Relaxed structures: FeCr2O4

Biaxial strain was applied to FeCr2O4 in the (001) plane. Positive strain is tensile. Indices refer to the conventional cell of the ordered crystal (Fd-3m). The atoms and the rest of the lattice relaxed, so that the only stress is the imposed one.

FeCr2O4 (Fd-3m), -2% biaxial strain in the (001) plane, spin-polarized, relaxed in PBEsol:
{"group": "I4_1/amd", "origin": 2, "cell": {"a": 5.731, "c": 8.46}, "sites": [["Cr", "8d", 0, 0, 0.5], ["Fe", "4a", 0, 0.25, 0.875], ["O", "16h", 0, 0.0164, 0.2652]]}

FeCr2O4 (Fd-3m), -1% biaxial strain in the (001) plane, spin-polarized, relaxed in PBEsol:
{"group": "I4_1/amd", "origin": 2, "cell": {"a": 5.789, "c": 8.365}, "sites": [["Cr", "8d", 0, 0, 0.5], ["Fe", "4a", 0, 0.25, 0.875], ["O", "16h", 0, 0.0192, 0.2631]]}

FeCr2O4 (Fd-3m), +1% biaxial strain in the (001) plane, spin-polarized, relaxed in PBEsol:
{"group": "I4_1/amd", "origin": 2, "cell": {"a": 5.906, "c": 8.174}, "sites": [["Cr", "8d", 0, 0, 0.5], ["Fe", "4a", 0, 0.25, 0.875], ["O", "16h", 0, 0.0243, 0.2587]]}

FeCr2O4 (Fd-3m), +2% biaxial strain in the (001) plane, spin-polarized, relaxed in PBEsol:
{"group": "I4_1/amd", "origin": 2, "cell": {"a": 5.965, "c": 8.078}, "sites": [["Cr", "8d", 0, 0, 0.5], ["Fe", "4a", 0, 0.25, 0.875], ["O", "16h", 0, 0.0268, 0.2565]]}

FeCr2O4 (Fd-3m), +2% biaxial strain in the (001) plane, other dimensions held, spin-polarized, relaxed in PBEsol:
{"group": "I4_1/amd", "origin": 2, "cell": {"a": 5.965, "c": 8.27}, "sites": [["Cr", "8d", 0, 0, 0.5], ["Fe", "4a", 0, 0.25, 0.875], ["O", "16h", 0, 0.025, 0.2596]]}
